Computed properties of Pt2In3Al (Cmmm)

The starting structure is that of PtIn2 (Fm-3m), with 1/4 of the In replaced by Al in one ordered arrangement.

PBEsol: plane-wave DFT (VASP), gave the structure
PET-OMat-S: machine-learned potential, relaxed for itself

Computing times, on virtual CPUs of a shared server
Method | k-points | One run
PBEsol (VASP) | 4×4×7 | 2.9 min on 2 CPUs
PET-OMat-S | n/a | under 1 s on 1 CPU
One run is the wall time to compute the 12-atom cell from scratch, at fixed geometry with those k-points, plus any analysis of its bands, orbitals and charges, which differs between methods.

The density of states is a broadened average over interpolated bands, and can be 20% or more from the value at the Fermi level itself. PBEsol: This metal's shear constants change too much with the k-mesh or smearing to give.

Property | Method and value
Formation energy (eV/atom) | PBEsol gives −0.550, PET-OMat-S gives −0.555
Volume per atom (Å³) | PBEsol gives 20.48, PET-OMat-S gives 21.35
Bulk modulus (GPa) | PBEsol gives 113, PET-OMat-S gives 91
Density of states within 0.4 eV of E_F (states/eV per atom) | PBEsol gives 0.39
Highest phonon at Γ (cm⁻¹) | PBEsol gives 259, PET-OMat-S gives 252

It has no band gap in PBEsol.

At 0 K, PBEsol finds no imaginary vibration at the zone centre.

The crystal is orthorhombic (Cmmm). Its primitive cell in fractional coordinates:
a, b, c = 7.676, 7.676, 4.426 Å; α, β, γ = 90°, 90°, 109.52°
Al 0.6242 0.3758 0
Al 0.3758 0.6242 0
In 0.6249 0.8741 0.5
In 0.3751 0.1259 0.5
In 0.1254 0.8746 0
In 0.8746 0.1254 0
In 0.1259 0.3751 0.5
In 0.8741 0.6249 0.5
Pt 0.7304 0.7304 0
Pt 0.2566 0.7434 0.5
Pt 0.7434 0.2566 0.5
Pt 0.2696 0.2696 0